Relaxed structures from a DFT study of Sb on Ti's site in Pb2ZrTiO6 (R3m)

They can include metastable forms and reference structures, such as a clean host or a free molecule. Learned potentials proposed many of the starting structures, and made any amorphous part.

A periodic cell (78 O, 26 Pb, 1 Sb, 12 Ti and 13 Zr atoms, charge -1), relaxed in r2SCAN:
130
Lattice="11.4679 -3.3105 4.7477 8.6009 1.6552 -9.4954 2.867 8.2762 9.4954" pbc="T T T"
O 9.985 2.36 -7.86
Sb 8.649 1.68 -6.272
O 10.131 0.195 -5.35
O 6.967 0.761 -5.383
O 12.911 0.812 -5.306
O 15.781 0.874 -5.279
O 8.08 3.732 -5.349
Pb 11.535 3.341 -4.771
Zr 11.492 -0.048 -3.85
Zr 17.178 0.013 -3.865
Zr 8.587 5.012 -3.848
O 13.074 -0.866 -2.863
O 18.725 -0.898 -2.946
O 11.442 1.733 -2.909
O 5.758 1.78 -2.896
O 10.08 4.052 -2.897
O 12.777 4.072 -2.92
O 15.743 -0.901 -2.8
O 17.308 1.735 -2.784
O 7.014 4.209 -2.831
Pb 8.599 1.644 -2.406
Pb 14.302 1.64 -2.426
Pb 11.455 6.687 -2.422
Ti 14.323 -1.66 -1.489
Ti 5.743 3.322 -1.507
Ti 11.451 3.312 -1.506
Ti 17.166 3.374 -1.492
O 2.888 0.048 -0.656
O 8.625 0.011 -0.597
O 4.33 2.457 -0.588
O 7.205 2.47 -0.609
O 10.036 2.473 -0.582
O 12.899 2.478 -0.62
O 15.76 2.506 -0.554
O 11.474 4.96 -0.573
O 17.045 5.074 -0.64
O 10.021 7.442 -0.553
O 12.873 7.489 -0.565
O 14.306 -0.001 -0.549
O 18.636 2.852 -0.485
Pb 17.23 0.009 -0.08
Pb 5.713 -0.028 -0.03
Pb 11.462 -0.007 -0.032
Pb 8.578 4.952 -0.02
Pb 14.361 4.961 -0.03
Zr 2.91 1.684 0.845
Zr 8.586 1.639 0.884
Zr 14.339 1.645 0.879
Zr 11.464 6.607 0.885
Zr 17.214 6.616 0.874
O 14.267 3.428 1.829
O 11.5 -1.549 1.872
O 4.398 0.758 1.856
O 7.082 0.768 1.884
O 10.106 0.764 1.877
O 12.773 0.829 1.851
O 2.888 3.403 1.892
O 8.602 3.397 1.857
O 20.093 3.475 1.899
O 7.249 5.719 1.888
O 9.949 5.726 1.891
O 15.699 5.705 1.869
O 18.73 5.748 1.854
O 13.011 5.84 1.947
O 11.375 8.361 1.85
O 15.804 0.821 1.962
Pb 8.595 -1.66 2.332
Pb 14.34 -1.625 2.291
Pb 17.245 3.24 2.305
Pb 5.692 3.329 2.31
Pb 11.476 3.284 2.316
Pb 14.395 8.13 2.305
Pb 8.553 8.264 2.29
Ti 11.469 0.007 3.248
Ti 8.599 4.961 3.25
Ti 5.715 -0.006 3.253
Ti 14.376 4.913 3.263
Ti 20.062 4.962 3.257
O 12.948 -0.779 4.126
O 15.761 3.957 4.137
O 10.054 -0.843 4.179
O 17.249 1.607 4.244
O 5.66 1.654 4.166
O 11.467 1.662 4.174
O 4.282 4.123 4.187
O 7.16 4.077 4.168
O 10.013 4.087 4.171
O 12.893 4.143 4.183
O 18.62 4.129 4.176
O 8.555 6.566 4.204
O 20.043 6.639 4.174
O 14.641 6.444 4.275
Pb 8.595 1.703 4.698
Pb 14.313 1.659 4.721
Pb 11.486 6.639 4.671
Pb 17.183 6.586 4.709
Pb 5.748 6.67 4.707
Zr 5.73 3.332 5.618
Zr 11.458 3.342 5.627
Zr 17.186 3.284 5.633
Zr 8.602 8.284 5.626
O 7.219 2.372 6.58
O 12.978 2.439 6.627
O 15.684 2.417 6.648
O 9.911 2.465 6.595
O 17.17 5.052 6.609
O 4.393 7.386 6.596
O 7.093 7.355 6.619
O 10.161 7.434 6.607
O 5.75 5.04 6.661
O 11.449 5.039 6.679
O 12.889 7.279 6.673
Pb 8.56 5.04 7.045
Pb 11.307 0.135 7.054
Pb 14.306 4.984 7.06
Ti 14.307 1.659 8.005
Ti 5.731 6.649 7.997
Ti 11.473 6.608 7.992
O 14.325 3.31 8.937
O 10.002 5.822 8.918
O 15.722 5.804 8.904
O 12.897 0.851 8.954
O 18.538 5.706 8.964
O 12.87 5.782 8.975
O 7.16 5.875 8.964
Pb 11.459 3.302 9.445
Zr 14.321 4.97 10.37
O 12.845 4.106 11.424
O 8.629 6.706 11.399
Pb 14.321 4.98 14.107

A periodic cell (36 O, 12 Pb, 1 Sb, 5 Ti and 6 Zr atoms, charge +1), relaxed in HSE06:
60
Lattice="5.7339 -6.621 -4.7477 -2.867 8.2762 -4.7477 5.7339 6.621 4.7477" pbc="T T T"
O 4.208 2.428 -7.63
Sb 2.869 1.658 -6.353
O 5.747 -1.672 -5.309
O 4.315 0.822 -5.315
O 2.872 3.325 -5.314
O 1.425 5.821 -5.308
O 4.312 5.821 -5.308
O 7.169 5.815 -5.309
Pb 2.875 -1.672 -4.741
Pb 5.758 3.329 -4.74
Zr 5.738 0.023 -3.868
Zr 2.868 4.945 -3.881
Zr 8.605 4.96 -3.862
O 4.233 -0.896 -2.87
O 7.232 -0.889 -2.869
O 5.734 1.762 -2.869
O 1.34 4.103 -2.868
O 4.392 4.11 -2.866
O 7.09 4.092 -2.867
O 2.863 6.697 -2.871
O 8.603 6.732 -2.871
O 1.51 9.038 -2.872
O 4.22 9.039 -2.871
O 7.261 9.047 -2.877
Pb 5.751 -3.139 -2.44
Pb 2.877 1.662 -2.407
Pb 8.62 1.676 -2.414
Pb 5.611 6.548 -2.432
Pb 0.134 6.56 -2.424
Ti 2.865 -1.652 -1.475
Ti 8.616 -1.646 -1.473
Ti 0.004 3.309 -1.476
Ti 5.741 3.302 -1.475
Ti 2.871 8.294 -1.477
O 2.837 0.002 -0.58
O 8.625 0.005 -0.573
O 1.413 2.456 -0.568
O 4.304 2.471 -0.565
O 7.163 2.488 -0.552
O 10.054 2.467 -0.559
O 5.717 4.95 -0.569
O 1.452 7.442 -0.565
O 4.28 7.443 -0.571
O 7.153 7.445 -0.57
O 2.865 9.929 -0.557
O 4.3 12.427 -0.561
Pb 5.735 -0.003 -0.002
Pb 2.871 4.982 0.003
Pb 5.717 9.937 0.011
Zr 2.893 1.671 0.885
Zr 8.585 1.658 0.885
Zr 5.738 6.621 0.869
O 2.868 3.408 1.878
O 8.592 3.402 1.877
O 7.236 5.733 1.882
O 4.225 5.75 1.882
O 5.722 8.365 1.88
O 4.371 10.702 1.881
Pb 5.751 3.353 2.334
Pb 5.75 6.663 4.568

A periodic cell (36 O, 12 Pb, 1 Sb, 5 Ti and 6 Zr atoms, net moment 1 μB), relaxed in HSE06:
60
Lattice="5.7339 -6.621 -4.7477 -2.867 8.2762 -4.7477 5.7339 6.621 4.7477" pbc="T T T"
O 4.158 2.51 -7.689
Sb 2.875 1.647 -6.318
O 5.758 -1.708 -5.262
O 4.517 0.799 -5.34
O 2.723 3.533 -5.34
O 4.337 5.826 -5.26
O 1.441 5.946 -5.26
O 7.205 5.85 -5.304
Pb 5.804 3.3 -4.721
Pb 0.026 3.363 -4.715
Pb 2.844 8.261 -4.717
Zr 8.623 4.943 -3.861
Zr 5.737 0.003 -3.835
Zr 2.896 4.967 -3.839
O 4.187 -0.828 -2.855
O 5.863 1.761 -2.872
O 4.359 4.017 -2.851
O 1.325 4.149 -2.862
O 8.679 6.712 -2.913
O 7.175 8.944 -2.918
O 7.247 -0.922 -2.836
O 7.051 4.172 -2.849
O 2.904 6.739 -2.841
O 1.442 8.975 -2.85
O 4.17 9.11 -2.848
Pb 5.693 -3.188 -2.399
Pb 8.571 1.645 -2.403
Pb 2.814 1.677 -2.382
Pb 5.707 6.548 -2.415
Pb 0.157 6.621 -2.405
Ti 2.861 -1.639 -1.458
Ti 8.597 -1.643 -1.461
Ti -0.011 3.323 -1.457
Ti 5.717 3.3 -1.463
Ti 2.896 8.271 -1.459
O 2.751 0.013 -0.59
O 8.58 0.022 -0.57
O 4.334 2.383 -0.568
O 1.474 2.503 -0.593
O 7.204 2.532 -0.551
O 7.091 7.194 -0.596
O 4.335 12.344 -0.56
O 10.098 2.409 -0.543
O 5.615 4.892 -0.534
O 1.527 7.371 -0.531
O 4.303 7.475 -0.545
O 2.783 9.924 -0.53
Pb 2.847 4.997 0.027
Pb 8.575 4.96 0.032
Zr 2.881 1.679 0.885
Zr 8.56 1.666 0.896
Zr 5.715 6.62 0.889
O 2.918 3.402 1.903
O 8.704 3.397 1.904
O 7.191 5.64 1.885
O 4.186 5.773 1.902
O 5.835 8.356 1.881
O 4.364 10.647 1.909
Pb 5.713 3.371 2.351
Pb 5.702 6.666 4.611

A periodic cell (36 O, 12 Pb, 1 Sb, 5 Ti and 6 Zr atoms, charge -1), relaxed in HSE06:
60
Lattice="5.7339 -6.621 -4.7477 -2.867 8.2762 -4.7477 5.7339 6.621 4.7477" pbc="T T T"
O 3.081 0.092 -7.669
O 4.071 2.63 -7.739
Sb 2.895 1.613 -6.297
O 4.717 0.831 -5.368
O 2.489 3.781 -5.351
O 7.226 5.893 -5.286
O 5.735 -1.732 -5.235
O 4.378 5.809 -5.235
O 1.429 6.159 -5.187
Pb 0.071 3.409 -4.756
Pb 5.834 3.276 -4.731
Pb 2.833 8.275 -4.738
Zr 8.64 4.937 -3.858
Zr 5.74 -0.012 -3.834
Zr 2.908 4.996 -3.834
O 7.068 8.792 -2.964
O 0.191 1.718 -2.871
O 5.961 1.76 -2.885
O 4.311 3.932 -2.857
O 1.288 4.217 -2.855
O 3.091 -3.263 -2.774
O 7.24 -0.956 -2.821
O 4.139 -0.744 -2.846
O 7.025 4.256 -2.815
O 2.963 6.783 -2.823
O 1.374 8.922 -2.842
O 4.131 9.208 -2.825
Pb 5.746 6.557 -2.467
Pb 5.666 -3.221 -2.445
Pb 8.581 1.626 -2.418
Pb 2.804 1.684 -2.422
Pb 0.189 6.641 -2.44
Ti 8.581 -1.635 -1.464
Ti 0 3.341 -1.46
Ti 5.7 3.297 -1.458
Ti 2.861 -1.616 -1.447
Ti 2.926 8.255 -1.44
O 2.617 0.044 -0.612
O 8.509 0.03 -0.579
O 4.362 2.271 -0.595
O 1.532 2.587 -0.617
O 7.083 6.871 -0.61
O 10.149 2.361 -0.521
O 7.224 2.595 -0.532
O 5.454 4.794 -0.477
O 1.639 7.307 -0.493
O 4.373 7.537 -0.549
O 2.705 9.913 -0.493
O 4.385 12.269 -0.537
Pb 8.545 4.944 0.011
Pb 2.849 4.987 0.006
Zr 2.864 1.686 0.872
Zr 8.555 1.667 0.896
Zr 5.718 6.612 0.887
O 2.987 3.4 1.899
O 7.143 5.52 1.876
O 4.156 5.825 1.912
O 4.325 10.594 1.941
Pb 5.696 3.368 2.34
Pb 5.681 6.665 4.594

A periodic cell (36 O, 12 Pb, 1 Sb, 5 Ti and 6 Zr atoms, net moment 1 μB), relaxed in HSE06:
60
Lattice="5.7339 -6.621 -4.7477 -2.867 8.2762 -4.7477 5.7339 6.621 4.7477" pbc="T T T"
O 4.209 2.425 -7.64
Sb 2.872 1.658 -6.355
O 5.697 -1.716 -5.281
O 4.302 0.823 -5.309
O 2.877 3.306 -5.302
O 1.424 5.807 -5.314
O 4.31 5.806 -5.299
O 7.166 5.815 -5.294
Pb 2.867 -1.656 -4.737
Pb 5.773 3.358 -4.736
Zr 5.736 0.041 -3.875
Zr 2.864 4.935 -3.898
Zr 8.603 4.97 -3.866
O 4.222 -0.912 -2.866
O 5.711 1.762 -2.871
O 1.332 4.1 -2.865
O 4.395 4.123 -2.859
O 7.105 4.061 -2.869
O 2.852 6.675 -2.886
O 8.612 6.724 -2.856
O 1.45 9.012 -2.915
O 4.274 9.007 -2.913
O 7.266 9.044 -2.878
O 7.206 -0.922 -2.849
Pb 5.778 -3.089 -2.46
Pb 2.874 1.65 -2.413
Pb 8.626 1.72 -2.434
Pb 5.567 6.603 -2.423
Pb 0.182 6.657 -2.423
Ti 2.867 -1.647 -1.484
Ti 8.619 -1.638 -1.478
Ti 0.004 3.333 -1.483
Ti 5.741 3.31 -1.474
Ti 2.869 8.34 -1.537
O 2.823 0.002 -0.599
O 8.627 0.001 -0.589
O 1.396 2.429 -0.582
O 10.049 2.434 -0.592
O 4.308 2.454 -0.575
O 7.172 2.458 -0.576
O 7.176 7.441 -0.563
O 2.858 9.984 -0.552
O 4.298 12.429 -0.563
O 5.771 4.911 -0.549
O 1.415 7.304 -0.524
O 4.32 7.297 -0.544
Pb 0.042 0.075 -0.182
Pb 5.735 0.026 -0.003
Pb 2.87 5.162 -0.036
Pb 5.695 9.936 0.014
Zr 2.881 1.727 0.87
Zr 8.603 1.664 0.864
Zr 5.734 6.626 0.858
O 2.862 3.392 1.923
O 8.584 3.393 1.869
O 4.236 5.722 1.897
O 7.245 5.719 1.884
O 5.733 8.357 1.865
O 4.358 10.667 1.875
Pb 5.744 3.386 2.345

A periodic cell (36 O, 12 Pb, 1 Sb, 5 Ti and 6 Zr atoms, charge +1), relaxed in DD-RSH-CAM:
60
Lattice="5.7339 -6.621 -4.7477 -2.867 8.2762 -4.7477 5.7339 6.621 4.7477" pbc="T T T"
O 4.203 2.425 -7.635
Sb 2.869 1.658 -6.356
O 5.748 -1.675 -5.32
O 4.314 0.822 -5.329
O 2.871 3.323 -5.326
O 1.424 5.822 -5.32
O 4.313 5.822 -5.319
O 7.168 5.817 -5.318
Pb 2.874 -1.673 -4.722
Pb 5.758 3.331 -4.721
Pb 2.868 8.274 -4.729
Zr 5.739 0.023 -3.863
Zr 2.867 4.946 -3.877
Zr 8.605 4.962 -3.857
O 4.232 -0.896 -2.877
O 7.234 -0.89 -2.874
O 5.733 1.763 -2.875
O 1.34 4.101 -2.875
O 4.393 4.109 -2.873
O 7.089 4.092 -2.873
O 2.863 6.7 -2.879
O 8.603 6.738 -2.877
O 1.512 9.039 -2.876
O 4.219 9.04 -2.875
O 7.267 9.044 -2.882
Pb 5.75 -3.142 -2.415
Pb 2.877 1.662 -2.381
Pb 8.619 1.675 -2.388
Pb 5.612 6.548 -2.407
Pb 0.131 6.56 -2.399
Ti 2.864 -1.651 -1.478
Ti 8.616 -1.645 -1.475
Ti 0.004 3.308 -1.48
Ti 5.741 3.301 -1.477
Ti 2.871 8.295 -1.478
O 2.838 -0.001 -0.587
O 8.625 0.002 -0.58
O 1.41 2.456 -0.578
O 4.306 2.472 -0.572
O 7.161 2.487 -0.561
O 10.056 2.466 -0.57
O 5.717 4.947 -0.578
O 1.453 7.443 -0.575
O 4.279 7.443 -0.58
O 7.155 7.444 -0.584
O 2.866 9.927 -0.565
O 4.3 12.43 -0.571
Pb 2.871 4.981 0.023
Pb 5.717 9.937 0.029
Zr 2.892 1.671 0.89
Zr 8.586 1.659 0.89
Zr 5.737 6.62 0.875
O 2.868 3.408 1.873
O 8.593 3.403 1.87
O 4.223 5.748 1.876
O 7.239 5.734 1.874
O 5.723 8.367 1.871
O 4.372 10.703 1.873
Pb 5.75 3.352 2.361
Pb 5.75 6.664 4.597

A periodic cell (36 O, 12 Pb, 1 Sb, 5 Ti and 6 Zr atoms, net moment 1 μB), relaxed in DD-RSH-CAM:
60
Lattice="5.7339 -6.621 -4.7477 -2.867 8.2762 -4.7477 5.7339 6.621 4.7477" pbc="T T T"
O 4.2 2.438 -7.693
Sb 2.879 1.642 -6.316
O 5.805 -1.711 -5.279
O 4.484 0.734 -5.34
O 2.791 3.536 -5.338
O 7.178 5.813 -5.315
O 1.416 5.901 -5.279
O 4.314 5.87 -5.274
Pb 5.812 3.298 -4.698
Pb 0.038 3.365 -4.691
Pb 2.838 8.256 -4.697
Zr 8.627 4.945 -3.858
Zr 5.735 -0.001 -3.831
Zr 2.905 4.966 -3.833
O 4.209 -0.873 -2.861
O 5.804 1.756 -2.876
O 1.354 4.108 -2.869
O 4.392 4.06 -2.856
O 7.08 4.115 -2.865
O 8.598 6.713 -2.917
O 1.476 9.022 -2.861
O 7.222 9.015 -2.932
O 4.199 9.059 -2.853
O 7.276 -0.885 -2.846
O 2.858 6.742 -2.849
Pb 5.699 -3.187 -2.36
Pb 2.812 1.672 -2.357
Pb 8.568 1.651 -2.372
Pb 5.703 6.543 -2.378
Pb 0.156 6.612 -2.374
Ti 2.857 -1.635 -1.461
Ti 8.598 -1.642 -1.464
Ti -0.009 3.32 -1.461
Ti 5.715 3.295 -1.466
Ti 2.897 8.276 -1.461
O 2.806 0.012 -0.601
O 8.627 0.02 -0.58
O 4.308 2.426 -0.579
O 1.442 2.458 -0.599
O 7.18 2.489 -0.565
O 10.072 2.452 -0.564
O 5.668 4.892 -0.552
O 7.048 7.258 -0.6
O 4.271 7.434 -0.551
O 4.305 12.392 -0.572
O 1.497 7.417 -0.547
O 2.829 9.927 -0.546
Pb 2.848 4.997 0.049
Pb 8.57 4.962 0.05
Zr 2.88 1.679 0.891
Zr 8.559 1.667 0.901
Zr 5.711 6.623 0.896
O 2.869 3.402 1.898
O 8.642 3.404 1.888
O 4.208 5.725 1.895
O 7.221 5.694 1.878
O 5.782 8.361 1.874
O 4.397 10.694 1.895
Pb 5.709 3.378 2.381
Pb 5.701 6.673 4.643

A periodic cell (36 O, 12 Pb, 1 Sb, 5 Ti and 6 Zr atoms, net moment 1 μB), relaxed in DD-RSH-CAM:
60
Lattice="5.7339 -6.621 -4.7477 -2.867 8.2762 -4.7477 5.7339 6.621 4.7477" pbc="T T T"
O 4.205 2.425 -7.646
Sb 2.872 1.658 -6.356
O 5.701 -1.719 -5.294
O 4.301 0.823 -5.322
O 2.876 3.307 -5.315
O 1.423 5.808 -5.325
O 4.31 5.808 -5.311
O 7.165 5.817 -5.305
Pb 2.867 -1.656 -4.717
Pb 5.77 3.357 -4.713
Pb 2.865 8.3 -4.726
Zr 5.737 0.042 -3.871
Zr 2.863 4.937 -3.894
Zr 8.605 4.967 -3.865
O 4.222 -0.913 -2.873
O 7.209 -0.918 -2.856
O 5.712 1.764 -2.876
O 1.331 4.096 -2.873
O 4.396 4.12 -2.87
O 7.103 4.064 -2.876
O 2.851 6.675 -2.892
O 8.614 6.73 -2.866
O 1.45 9.016 -2.922
O 4.273 9.011 -2.921
O 7.272 9.042 -2.886
Pb 5.777 -3.09 -2.434
Pb 2.873 1.648 -2.389
Pb 8.625 1.715 -2.407
Pb 5.574 6.599 -2.395
Pb 0.173 6.651 -2.395
Ti 2.867 -1.645 -1.49
Ti 8.619 -1.638 -1.48
Ti 0.005 3.33 -1.485
Ti 5.74 3.309 -1.475
Ti 2.868 8.339 -1.537
O 2.824 0 -0.61
O 8.628 0.001 -0.597
O 1.397 2.428 -0.59
O 10.049 2.435 -0.6
O 4.306 2.455 -0.583
O 7.173 2.461 -0.586
O 5.768 4.908 -0.56
O 7.175 7.44 -0.578
O 2.861 9.991 -0.559
O 4.3 12.432 -0.574
O 1.407 7.304 -0.529
O 4.326 7.295 -0.548
Pb 0.044 0.072 -0.154
Pb 2.869 5.162 -0.015
Pb 5.698 9.934 0.036
Zr 2.881 1.73 0.877
Zr 8.604 1.663 0.871
Zr 5.732 6.626 0.863
O 2.86 3.396 1.917
O 8.588 3.394 1.86
O 4.23 5.724 1.889
O 7.249 5.717 1.874
O 5.734 8.358 1.858
O 4.362 10.67 1.869
Pb 5.743 3.382 2.372

A periodic cell (36 O, 12 Pb, 6 Ti and 6 Zr atoms), relaxed in DD-RSH-CAM:
60
Lattice="5.7339 -6.621 -4.7477 -2.867 8.2762 -4.7477 5.7339 6.621 4.7477" pbc="T T T"
O 4.19 2.458 -7.613
Pb 2.822 4.943 -7.125
Ti 2.924 1.65 -6.224
O 5.77 -1.658 -5.314
O 4.297 0.847 -5.301
O 2.826 3.316 -5.327
O 1.432 5.82 -5.315
O 4.319 5.8 -5.314
O 7.162 5.804 -5.322
Pb 2.86 -1.631 -4.712
Pb 0.093 3.318 -4.709
Pb 5.857 3.322 -4.73
Pb 2.827 8.275 -4.717
Pb 8.558 8.31 -4.716
Zr 2.932 4.956 -3.851
Zr 5.74 0.015 -3.85
Zr 8.664 4.981 -3.847
O 4.224 -0.857 -2.866
O 7.274 -0.869 -2.873
O 5.821 1.761 -2.874
O 1.372 4.123 -2.88
O 4.409 4.069 -2.854
O 7.114 4.117 -2.887
O 2.834 6.716 -2.872
O 8.568 6.73 -2.868
O 1.484 9.023 -2.875
O 4.195 9.057 -2.86
O 7.222 9.055 -2.882
Pb 2.824 1.658 -2.375
Pb 8.541 1.687 -2.381
Pb 0.178 6.646 -2.396
Pb 5.87 6.632 -2.398
Ti 2.881 -1.652 -1.476
Ti 8.588 -1.639 -1.474
Ti -0.01 3.322 -1.467
Ti 5.719 3.323 -1.477
Ti 2.923 8.305 -1.472
O 2.865 0.004 -0.581
O 8.601 0 -0.575
O 1.454 2.501 -0.576
O 4.34 2.483 -0.557
O 7.193 2.508 -0.58
O 10.08 2.477 -0.558
O 5.766 4.965 -0.58
O 1.458 7.44 -0.577
O 7.194 7.445 -0.58
O 4.305 7.473 -0.56
O 2.823 9.925 -0.558
O 4.312 12.419 -0.575
Pb 2.85 4.968 0.034
Zr 2.858 1.659 0.901
Zr 8.572 1.669 0.901
Zr 5.729 6.632 0.89
O 2.878 3.408 1.877
O 8.637 3.418 1.881
O 4.252 5.717 1.883
O 7.25 5.73 1.866
O 5.812 8.379 1.873
O 4.404 10.693 1.896
Pb 5.693 3.414 2.367

A periodic cell (36 O, 12 Pb, 1 Sb, 5 Ti and 6 Zr atoms, charge -1), relaxed in HSE06:
60
Lattice="5.7339 -6.621 -4.7477 -2.867 8.2762 -4.7477 5.7339 6.621 4.7477" pbc="T T T"
O 4.231 2.378 -7.857
Sb 2.964 1.597 -6.273
O 4.426 0.331 -5.352
O 2.382 3.755 -5.277
O 4.314 5.834 -5.252
O 7.145 5.774 -5.302
O 1.4 6.128 -5.167
O 5.917 -1.818 -5.144
Pb 2.889 -1.599 -4.759
Pb 5.912 3.339 -4.745
Pb 0.11 3.392 -4.743
Pb 2.805 8.269 -4.736
Zr 8.679 4.945 -3.861
Zr 5.765 -0.018 -3.846
Zr 2.921 5.007 -3.811
O 7.163 8.954 -2.959
O 5.85 1.755 -2.91
O 4.364 4.02 -2.853
O 7.046 4.163 -2.884
O 8.53 6.691 -2.897
O 1.468 9.014 -2.879
O 4.24 -0.892 -2.834
O 7.322 -0.868 -2.834
O 1.294 4.24 -2.813
O 2.865 6.782 -2.815
O 4.187 9.108 -2.798
O 3.017 -3.266 -2.742
Pb 5.551 -3.216 -2.397
Pb 8.55 1.647 -2.37
Pb 2.794 1.66 -2.424
Pb 0.21 6.589 -2.447
Pb 5.829 6.556 -2.45
Ti 2.865 -1.6 -1.461
Ti 8.564 -1.642 -1.459
Ti 5.705 3.313 -1.48
Ti 2.923 8.276 -1.461
Ti 0.011 3.332 -1.441
O 2.801 0.087 -0.686
O 8.587 0.008 -0.564
O 4.353 2.398 -0.599
O 1.526 2.489 -0.647
O 7.206 2.505 -0.577
O 7.085 7.148 -0.598
O 1.464 7.405 -0.56
O 10.118 2.396 -0.527
O 5.63 4.876 -0.534
O 4.272 7.465 -0.505
O 2.731 9.914 -0.497
O 4.304 12.403 -0.536
Pb 2.822 4.955 0.015
Zr 2.89 1.685 0.851
Zr 8.541 1.677 0.914
Zr 5.71 6.627 0.883
O 2.9 3.406 1.882
O 4.264 5.702 1.938
O 7.225 5.653 1.853
O 5.881 8.376 1.855
O 4.345 10.714 2.014
Pb 5.648 3.459 2.34
Pb 5.656 6.698 4.628

A periodic cell (36 O, 12 Pb, 1 Sb, 5 Ti and 6 Zr atoms, net moment 1 μB), relaxed in HSE06:
60
Lattice="5.7339 -6.621 -4.7477 -2.867 8.2762 -4.7477 5.7339 6.621 4.7477" pbc="T T T"
O 4.206 2.431 -7.622
Sb 2.869 1.653 -6.356
O 5.701 -1.716 -5.284
O 4.287 0.81 -5.299
O 2.857 3.303 -5.306
O 1.428 5.806 -5.318
O 4.313 5.797 -5.304
O 7.172 5.817 -5.301
Pb 2.859 -1.625 -4.739
Pb 5.778 3.329 -4.726
Zr 5.744 0.031 -3.876
Zr 2.865 4.931 -3.894
Zr 8.599 4.968 -3.859
O 4.23 -0.927 -2.866
O 5.723 1.754 -2.869
O 1.332 4.107 -2.866
O 4.388 4.102 -2.86
O 7.103 4.058 -2.867
O 2.852 6.677 -2.886
O 8.613 6.727 -2.86
O 1.454 9.024 -2.915
O 4.279 9 -2.909
O 7.26 9.033 -2.882
O 7.219 -0.916 -2.848
Pb 5.722 -3.099 -2.456
Pb 2.87 1.663 -2.412
Pb 8.597 1.69 -2.438
Pb 0.182 6.631 -2.415
Pb 5.553 6.626 -2.428
Ti 8.604 -1.65 -1.476
Ti 2.852 -1.641 -1.483
Ti -0.002 3.323 -1.488
Ti 5.733 3.316 -1.474
Ti 2.865 8.333 -1.534
O 2.839 0.007 -0.597
O 8.638 -0.006 -0.589
O 1.407 2.444 -0.587
O 10.061 2.418 -0.588
O 4.305 2.462 -0.573
O 7.173 2.454 -0.577
O 7.178 7.426 -0.566
O 2.861 9.991 -0.551
O 4.304 12.425 -0.561
O 5.76 4.905 -0.544
O 1.393 7.328 -0.523
O 4.34 7.322 -0.54
Pb 5.718 0.014 -0.001
Pb 2.882 5.095 -0.01
Pb 5.681 9.943 0.012
Zr 2.863 1.706 0.868
Zr 8.589 1.673 0.859
Zr 5.727 6.63 0.858
O 2.882 3.408 1.891
O 8.602 3.388 1.876
O 4.242 5.729 1.902
O 7.257 5.719 1.882
O 5.746 8.357 1.871
O 4.359 10.671 1.881
Pb 5.717 3.388 2.347
Pb 5.707 6.687 4.561

A periodic cell (36 O, 12 Pb, 1 Sb, 5 Ti and 6 Zr atoms, charge -1), relaxed in DD-RSH-CAM:
60
Lattice="5.7339 -6.621 -4.7477 -2.867 8.2762 -4.7477 5.7339 6.621 4.7477" pbc="T T T"
O 4.239 2.364 -7.841
Sb 2.965 1.562 -6.282
O 4.437 0.347 -5.364
O 4.323 5.846 -5.255
O 7.143 5.781 -5.31
O 5.913 -1.807 -5.175
O 2.416 3.78 -5.247
O 1.393 6.12 -5.198
Pb 2.881 -1.599 -4.729
Pb 5.924 3.349 -4.726
Pb 0.155 3.402 -4.72
Pb 2.806 8.272 -4.72
Zr 8.691 4.935 -3.865
Zr 5.758 -0.018 -3.848
Zr 2.94 5.01 -3.794
O 7.161 8.966 -2.983
O 4.22 -0.882 -2.852
O 5.846 1.75 -2.919
O 7.064 4.16 -2.885
O 8.537 6.693 -2.902
O 1.474 9.024 -2.884
O 2.996 -3.256 -2.755
O 7.315 -0.873 -2.843
O 4.388 4.033 -2.848
O 1.316 4.225 -2.812
O 2.865 6.799 -2.824
O 4.183 9.112 -2.806
Pb 8.532 1.642 -2.356
Pb 2.791 1.65 -2.405
Pb 5.813 6.55 -2.423
Pb 0.226 6.58 -2.422
Pb 5.55 -3.22 -2.347
Ti 2.855 -1.597 -1.467
Ti 8.568 -1.64 -1.465
Ti 5.698 3.304 -1.481
Ti 2.923 8.283 -1.463
Ti 0.01 3.326 -1.444
O 2.797 0.08 -0.683
O 8.59 0.008 -0.582
O 4.342 2.4 -0.609
O 1.51 2.48 -0.64
O 7.196 2.495 -0.585
O 7.075 7.12 -0.601
O 1.467 7.41 -0.573
O 10.111 2.415 -0.544
O 5.632 4.862 -0.54
O 4.273 7.467 -0.521
O 2.735 9.917 -0.504
O 4.297 12.407 -0.549
Pb 11.379 0.08 -0.097
Pb 2.813 4.94 0.036
Zr 2.883 1.675 0.854
Zr 8.535 1.68 0.916
Zr 5.699 6.631 0.885
O 2.889 3.402 1.875
O 4.252 5.698 1.927
O 7.216 5.664 1.856
O 5.873 8.375 1.85
O 4.369 10.722 1.994
Pb 5.65 3.46 2.355
